Computed properties of La4Zn2In (R-3m)

The starting structure is a calculated one from the Alexandria database (agm006012864).

How was it computed?
We optimised the atoms and lattice with plane-wave r2SCAN in our DFT code, keeping the symmetry. We then ran the hybrid HSE06 (our DFT code) on the result. For comparison we relaxed it with PBEsol (our DFT code) and the machine-learned potential SevenNet-0.

Computing times, on virtual CPUs of a shared AMD EPYC server
Method | k-points | One run
r2SCAN (our DFT code) | 8×8×8 | 78 s on 1 CPU
r2SCAN (VASP) | 8×8×8 | not given
PBEsol (our DFT code) | 8×8×8 | 50 s on 1 CPU
r2SCAN+SOC (our DFT code) | 8×8×8 | 1.9 min on 2 CPUs
HSE06 (our DFT code) | 8×8×8 | 2.2 min on 12 CPUs
HSE03 (our DFT code) | 8×8×8 | 50 s on 12 CPUs
SevenNet-0 | n/a | under 1 s on 1 CPU
One run is the wall time to compute the 7-atom cell from scratch, at fixed geometry with those k-points, plus any analysis of its bands, orbitals and charges, which differs between methods.

HSE06 tends to make a metal's bands too wide and its moments too large, so a GGA is often nearer to measurement. The density of states is a broadened average over interpolated bands, and can be 20% or more from the value at the Fermi level itself.

Where are the atoms?
data_La4Zn2In
_symmetry_space_group_name_H-M 'R-3m'
_symmetry_Int_Tables_number 166
_cell_length_a 5.313
_cell_length_b 5.313
_cell_length_c 25.64
_cell_angle_alpha 90
_cell_angle_beta 90
_cell_angle_gamma 120
loop_
_atom_site_label
_atom_site_fract_x
_atom_site_fract_y
_atom_site_fract_z
Zn1 0 0 0.2558
In1 0 0 0
La1 0 0 0.1331
La2 0 0 0.3855

What does the calculation predict?
Formation energy (eV/atom): r2SCAN gives −0.306, PBEsol gives −0.233, SevenNet-0 gives −0.293
Volume per atom (Å³): r2SCAN gives 29.84, PBEsol gives 28.22, SevenNet-0 gives 31.22
Bulk modulus (GPa): SevenNet-0 gives 35
Density of states at E_F (states/eV per atom): r2SCAN gives 1.00, HSE06 gives 0.85, PBEsol gives 1.04
Highest phonon at Γ (cm⁻¹): PBEsol gives 143, SevenNet-0 gives 103

It has no band gap in r2SCAN, and the states at the Fermi level are mainly La d. It has none in HSE06 or HSE03 either.

What is known of its stability?
At 0 K, PBEsol finds almost no stiffness against one strain.